Relaxed structures: In5AlP3Sb3

In In5AlP3Sb3, one Sb atom in 9 (next to 4 In) was replaced by Sn, Te or Bi. All runs used one cell of 36 atoms, in which the atoms and the lattice relaxed.

In5AlP3Sb3 (Cm), relaxed in r2SCAN:
{"group": "Cm", "cell": {"a": 14.416, "b": 4.364, "c": 12.319, "beta": 115.19}, "sites": [["Al", "2a", 0.15, 0.5, 0.3124], ["In", "2a", 0.009, 0, 0.0034], ["In", "2a", 0.1798, 0.5, 0.8517], ["In", "2a", 0.3291, 0, 0.6845], ["In", "2a", 0.3377, 0, 0.1507], ["In", "2a", 0.4933, 0.5, 0.4965], ["P", "2a", 0.005, 0.5, 0.1207], ["P", "2a", 0.1704, 0, 0.9594], ["P", "2a", 0.3382, 0.5, 0.8067], ["Sb", "2a", 0.0023, 0.5, 0.6381], ["Sb", "2a", 0.1645, 0, 0.446], ["Sb", "2a", 0.3207, 0.5, 0.2797]]}

In5AlP3Sb3 (Cm), relaxed in PBEsol:
{"group": "Cm", "cell": {"a": 14.364, "b": 4.331, "c": 12.301, "beta": 115.21}, "sites": [["Al", "2a", 0.1491, 0.5, 0.312], ["In", "2a", 0.009, 0, 0.0032], ["In", "2a", 0.1804, 0.5, 0.8518], ["In", "2a", 0.3289, 0, 0.6852], ["In", "2a", 0.3377, 0, 0.1496], ["In", "2a", 0.4934, 0.5, 0.496], ["P", "2a", 0.0045, 0.5, 0.1199], ["P", "2a", 0.1703, 0, 0.9595], ["P", "2a", 0.3386, 0.5, 0.807], ["Sb", "2a", 0.0024, 0.5, 0.6388], ["Sb", "2a", 0.1652, 0, 0.447], ["Sb", "2a", 0.3204, 0.5, 0.28]]}

In5AlP3Sb3 (Cm), relaxed in r2SCAN+D3(BJ):
{"group": "Cm", "cell": {"a": 14.347, "b": 4.342, "c": 12.257, "beta": 115.2}, "sites": [["Al", "2a", 0.15, 0.5, 0.3125], ["In", "2a", 0.0091, 0, 0.0033], ["In", "2a", 0.1799, 0.5, 0.8519], ["In", "2a", 0.3288, 0, 0.6846], ["In", "2a", 0.338, 0, 0.1506], ["In", "2a", 0.4932, 0.5, 0.4965], ["P", "2a", 0.0051, 0.5, 0.1205], ["P", "2a", 0.1703, 0, 0.9594], ["P", "2a", 0.3382, 0.5, 0.8067], ["Sb", "2a", 0.0022, 0.5, 0.6383], ["Sb", "2a", 0.1646, 0, 0.4462], ["Sb", "2a", 0.3205, 0.5, 0.2796]]}

Sn substituting for Sb (next to 4 In) in In5AlP3Sb3 (Cm), 1 in 9, relaxed in r2SCAN:
36
Lattice="7.2381 -6.4465 -0.0245 -7.2381 -6.4465 0.0245 5.3017 0 -11.283" pbc="T T T"
P 2.629 -8.583 -10.844
P 9.866 -6.447 -10.826
P 2.629 -4.31 -10.844
In 9.161 -8.62 -9.627
In 1.908 -6.447 -9.564
In 9.161 -4.273 -9.627
P 6.645 -8.6 -9.131
P -0.636 -6.447 -9.109
P 6.645 -4.293 -9.131
In 6.064 -6.447 -7.755
In -1.133 -8.599 -7.72
In -1.133 -4.294 -7.72
Sn 3.363 -6.447 -7.252
Sb 3.352 -10.69 -7.194
Sb 3.352 -2.203 -7.194
In -4.516 -6.447 -5.56
In 2.702 -8.515 -5.533
In 2.702 -4.378 -5.533
Sb 7.23 -6.447 -5.08
Sb -0.034 -8.601 -5.034
Sb -0.034 -4.292 -5.034
Al -0.51 -10.76 -3.515
Al -0.515 -6.447 -3.511
Al -0.51 -2.133 -3.515
Sb 4.092 -8.593 -3.156
Sb -3.149 -6.447 -3.158
Sb 4.092 -4.3 -3.156
In 3.138 -10.75 -1.693
In 3.149 -6.447 -1.668
In 3.138 -2.143 -1.693
P 0.57 -10.746 -1.377
P 0.576 -6.447 -1.374
P 0.57 -2.147 -1.377
In 7.115 -6.447 -0.061
In -0.11 -8.595 -0.033
In -0.11 -4.298 -0.033

Sn substituting for Sb (next to 4 In) in In5AlP3Sb3 (Cm), 1 in 9, relaxed in PBEsol:
36
Lattice="7.1946 -6.4093 -0.0247 -7.1946 -6.4093 0.0247 5.2704 0 -11.2421" pbc="T T T"
P 2.617 -8.532 -10.806
P 9.811 -6.409 -10.781
P 2.617 -4.286 -10.806
In 9.107 -8.572 -9.593
In 9.107 -4.246 -9.593
In 1.892 -6.409 -9.54
P 6.603 -8.549 -9.098
P -0.635 -6.409 -9.075
P 6.603 -4.269 -9.098
In -1.128 -8.55 -7.698
In 6.03 -6.409 -7.735
In -1.128 -4.269 -7.698
Sb 3.329 -10.619 -7.166
Sn 3.338 -6.409 -7.233
Sb 3.329 -2.199 -7.166
In 2.683 -8.458 -5.506
In -4.488 -6.409 -5.546
In 2.683 -4.361 -5.506
Sb 7.179 -6.409 -5.075
Sb -0.045 -8.553 -5.025
Sb -0.045 -4.266 -5.025
Al -0.497 -10.699 -3.501
Al -0.503 -6.409 -3.496
Al -0.497 -2.119 -3.501
Sb -3.13 -6.409 -3.151
Sb 4.07 -8.542 -3.141
Sb 4.07 -4.277 -3.141
In 3.118 -10.689 -1.685
In 3.131 -6.409 -1.652
In 3.118 -2.129 -1.685
P 0.569 -10.683 -1.361
P 0.576 -6.409 -1.359
P 0.569 -2.135 -1.361
In 7.073 -6.409 -0.06
In -0.107 -8.544 -0.032
In -0.107 -4.274 -0.032

Sn substituting for Sb (next to 4 In) in In5AlP3Sb3 (Cm), 1 in 9, relaxed in r2SCAN+D3(BJ):
36
Lattice="7.2042 -6.4115 -0.0251 -7.2042 -6.4115 0.0251 5.278 0 -11.2292" pbc="T T T"
P 2.618 -8.535 -10.793
P 9.822 -6.412 -10.772
P 2.618 -4.288 -10.793
In 9.12 -8.574 -9.581
In 9.12 -4.249 -9.581
In 1.897 -6.412 -9.519
P 6.615 -8.554 -9.089
P -0.634 -6.412 -9.066
P 6.615 -4.27 -9.089
In -1.124 -8.552 -7.682
In 6.043 -6.412 -7.718
In -1.124 -4.271 -7.682
Sb 3.339 -10.628 -7.159
Sn 3.352 -6.412 -7.222
Sb 3.339 -2.195 -7.159
In 2.69 -8.464 -5.505
In -4.492 -6.412 -5.536
In 2.69 -4.359 -5.505
Sb 7.196 -6.412 -5.06
Sb -0.036 -8.555 -5.012
Sb -0.036 -4.268 -5.012
Al -0.507 -10.701 -3.5
Al -0.513 -6.412 -3.494
Al -0.507 -2.122 -3.5
Sb 4.075 -8.546 -3.139
Sb -3.134 -6.412 -3.143
Sb 4.075 -4.277 -3.139
In 3.118 -10.692 -1.684
In 3.13 -6.412 -1.656
In 3.118 -2.131 -1.684
P 0.565 -10.687 -1.368
P 0.572 -6.412 -1.365
P 0.565 -2.136 -1.368
In 7.08 -6.412 -0.062
In -0.111 -8.547 -0.032
In -0.111 -4.276 -0.032

Te substituting for Sb (next to 4 In) in In5AlP3Sb3 (Cm), 1 in 9, relaxed in r2SCAN:
36
Lattice="7.2005 -6.6019 -0.0101 -7.2005 -6.6019 0.0101 5.2522 0 -11.183" pbc="T T T"
P 2.585 -8.812 -10.717
P 9.785 -6.602 -10.722
P 2.585 -4.392 -10.717
In 1.839 -6.602 -9.628
In 9.064 -8.797 -9.547
In 9.064 -4.407 -9.547
P 6.539 -8.806 -9.023
P -0.646 -6.602 -9.002
P 6.539 -4.398 -9.023
In -1.119 -8.805 -7.665
In 6.185 -6.602 -7.673
In -1.119 -4.399 -7.665
Sb 3.324 -11.004 -7.154
Sb 3.324 -2.199 -7.154
Te 3.318 -6.602 -7.131
In -4.495 -6.602 -5.558
In 2.687 -8.881 -5.506
In 2.687 -4.323 -5.506
Sb -0.05 -8.79 -4.976
Sb 7.168 -6.602 -4.966
Sb -0.05 -4.414 -4.976
Al -0.5 -10.995 -3.486
Al -0.521 -6.602 -3.477
Al -0.5 -2.209 -3.486
Sb 4.066 -8.792 -3.107
Sb -3.16 -6.602 -3.121
Sb 4.066 -4.412 -3.107
In 3.128 -11.005 -1.693
In 3.123 -6.602 -1.672
In 3.128 -2.198 -1.693
P 0.562 -11.003 -1.343
P 0.556 -6.602 -1.343
P 0.562 -2.201 -1.343
In -0.107 -8.802 -0.059
In 7.093 -6.602 -0.062
In -0.107 -4.402 -0.059

Te substituting for Sb (next to 4 In) in In5AlP3Sb3 (Cm), 1 in 9, relaxed in PBEsol:
36
Lattice="7.1583 -6.5681 -0.0092 -7.1583 -6.5681 0.0092 5.2202 0 -11.1267" pbc="T T T"
P 2.569 -8.769 -10.661
P 9.729 -6.568 -10.665
P 2.569 -4.367 -10.661
In 1.828 -6.568 -9.579
In 9.007 -8.75 -9.5
In 9.007 -4.386 -9.5
P 6.495 -8.76 -8.979
P -0.646 -6.568 -8.958
P 6.495 -4.376 -8.979
In -1.111 -8.76 -7.633
In 6.143 -6.568 -7.638
In -1.111 -4.376 -7.633
Sb 3.305 -10.948 -7.121
Te 3.298 -6.568 -7.096
Sb 3.305 -2.188 -7.121
In 2.673 -8.832 -5.479
In -4.469 -6.568 -5.532
In 2.673 -4.304 -5.479
Sb -0.056 -8.743 -4.961
Sb -0.056 -4.393 -4.961
Sb 7.12 -6.568 -4.948
Al -0.488 -10.936 -3.47
Al -0.513 -6.568 -3.459
Al -0.488 -2.2 -3.47
Sb 4.045 -8.746 -3.087
Sb -3.143 -6.568 -3.104
Sb 4.045 -4.39 -3.087
In 3.108 -10.949 -1.681
In 3.103 -6.568 -1.659
In 3.108 -2.187 -1.681
P 0.56 -10.946 -1.326
P 0.554 -6.568 -1.325
P 0.56 -2.19 -1.326
In -0.109 -8.757 -0.059
In 7.051 -6.568 -0.061
In -0.109 -4.379 -0.059

Te substituting for Sb (next to 4 In) in In5AlP3Sb3 (Cm), 1 in 9, relaxed in r2SCAN+D3(BJ):
36
Lattice="7.1661 -6.5691 -0.0096 -7.1661 -6.5691 0.0096 5.2265 0 -11.1239" pbc="T T T"
P 2.573 -8.769 -10.659
P 9.739 -6.569 -10.664
P 2.573 -4.369 -10.659
In 1.83 -6.569 -9.578
In 9.018 -8.753 -9.497
In 9.018 -4.386 -9.497
P 6.505 -8.762 -8.976
P -0.643 -6.569 -8.955
P 6.505 -4.376 -8.976
In -1.109 -8.761 -7.625
In 6.158 -6.569 -7.633
In -1.109 -4.377 -7.625
Sb 3.311 -10.949 -7.119
Te 3.304 -6.569 -7.095
Sb 3.311 -2.189 -7.119
In 2.675 -8.836 -5.478
In -4.473 -6.569 -5.53
In 2.675 -4.302 -5.478
Sb -0.051 -8.746 -4.951
Sb -0.051 -4.393 -4.951
Sb 7.131 -6.569 -4.94
Al -0.496 -10.94 -3.468
Al -0.519 -6.569 -3.459
Al -0.496 -2.198 -3.468
Sb 4.049 -8.747 -3.089
Sb -3.144 -6.569 -3.104
Sb 4.049 -4.391 -3.089
In 3.109 -10.95 -1.682
In 3.104 -6.569 -1.661
In 3.109 -2.188 -1.682
P 0.557 -10.948 -1.333
P 0.551 -6.569 -1.333
P 0.557 -2.19 -1.333
In -0.109 -8.758 -0.059
In 7.058 -6.569 -0.061
In -0.109 -4.38 -0.059

Bi substituting for Sb (next to 4 In) in In5AlP3Sb3 (Cm), 1 in 9, relaxed in r2SCAN:
36
Lattice="7.2176 -6.5558 -0.0004 -7.2176 -6.5558 0.0004 5.2497 0 -11.1692" pbc="T T T"
P 2.582 -8.741 -10.726
P 9.791 -6.556 -10.717
P 2.582 -4.37 -10.726
In 1.85 -6.556 -9.553
In 9.101 -8.747 -9.519
In 9.101 -4.364 -9.519
P 6.582 -8.746 -9.017
P -0.662 -6.556 -9.016
P 6.582 -4.365 -9.017
In 6.104 -6.556 -7.654
In -1.155 -8.743 -7.648
In -1.155 -4.368 -7.648
Sb 3.318 -10.929 -7.131
Bi 3.31 -6.556 -7.124
Sb 3.318 -2.183 -7.131
In 2.689 -8.782 -5.513
In -4.504 -6.556 -5.55
In 2.689 -4.33 -5.513
Sb -0.048 -8.746 -4.976
Sb 7.197 -6.556 -4.978
Sb -0.048 -4.366 -4.976
Al -0.529 -10.93 -3.486
Al -0.526 -6.556 -3.486
Al -0.529 -2.182 -3.486
Sb 4.057 -8.739 -3.11
Sb -3.16 -6.556 -3.125
Sb 4.057 -4.372 -3.11
In 3.134 -10.927 -1.685
In 3.127 -6.556 -1.678
In 3.134 -2.184 -1.685
P 0.562 -10.927 -1.349
P 0.559 -6.556 -1.348
P 0.562 -2.184 -1.349
In -0.108 -8.741 -0.04
In 7.097 -6.556 -0.042
In -0.108 -4.371 -0.04

Bi substituting for Sb (next to 4 In) in In5AlP3Sb3 (Cm), 1 in 9, relaxed in PBEsol:
36
Lattice="7.1939 -6.506 -0.0054 -7.1939 -6.506 0.0054 5.2403 0 -11.1564" pbc="T T T"
P 2.582 -8.674 -10.714
P 9.768 -6.506 -10.707
P 2.582 -4.338 -10.714
In 9.071 -8.682 -9.512
In 1.84 -6.506 -9.542
In 9.071 -4.33 -9.512
P 6.564 -8.68 -9.013
P -0.659 -6.506 -9.006
P 6.564 -4.332 -9.013
In 6.103 -6.506 -7.655
In -1.14 -8.677 -7.643
In -1.14 -4.335 -7.643
Sb 3.315 -10.843 -7.129
Bi 3.312 -6.506 -7.126
Sb 3.315 -2.169 -7.129
In 2.677 -8.714 -5.496
In -4.488 -6.506 -5.531
In 2.677 -4.298 -5.496
Sb -0.051 -8.679 -4.979
Sb 7.175 -6.506 -4.986
Sb -0.051 -4.333 -4.979
Al -0.514 -10.847 -3.476
Al -0.513 -6.506 -3.476
Al -0.514 -2.165 -3.476
Sb 4.051 -8.672 -3.11
Sb -3.143 -6.506 -3.12
Sb 4.051 -4.34 -3.11
In 3.118 -10.844 -1.674
In 3.112 -6.506 -1.664
In 3.118 -2.168 -1.674
P 0.564 -10.844 -1.339
P 0.561 -6.506 -1.339
P 0.564 -2.168 -1.339
In -0.109 -8.674 -0.039
In 7.072 -6.506 -0.046
In -0.109 -4.338 -0.039

Bi substituting for Sb (next to 4 In) in In5AlP3Sb3 (Cm), 1 in 9, relaxed in r2SCAN+D3(BJ):
36
Lattice="7.1828 -6.5227 -0.0002 -7.1828 -6.5227 0.0002 5.224 0 -11.1122" pbc="T T T"
P 2.57 -8.697 -10.671
P 9.744 -6.523 -10.662
P 2.57 -4.348 -10.671
In 9.057 -8.703 -9.472
In 1.841 -6.523 -9.506
In 9.057 -4.342 -9.472
P 6.55 -8.702 -8.972
P -0.659 -6.523 -8.971
P 6.55 -4.343 -8.972
In -1.145 -8.7 -7.609
In 6.08 -6.523 -7.616
In -1.145 -4.346 -7.609
Sb 3.305 -10.873 -7.096
Bi 3.297 -6.523 -7.09
Sb 3.305 -2.173 -7.096
In 2.676 -8.737 -5.484
In -4.48 -6.523 -5.522
In 2.676 -4.309 -5.484
Sb -0.05 -8.701 -4.952
Sb 7.162 -6.523 -4.954
Sb -0.05 -4.344 -4.952
Al -0.526 -10.875 -3.469
Al -0.523 -6.523 -3.469
Al -0.526 -2.171 -3.469
Sb 4.039 -8.695 -3.092
Sb -3.145 -6.523 -3.108
Sb 4.039 -4.351 -3.092
In 3.114 -10.872 -1.675
In 3.107 -6.523 -1.668
In 3.114 -2.173 -1.675
P 0.557 -10.872 -1.34
P 0.554 -6.523 -1.339
P 0.557 -2.173 -1.34
In -0.109 -8.697 -0.039
In 7.061 -6.523 -0.041
In -0.109 -4.349 -0.039
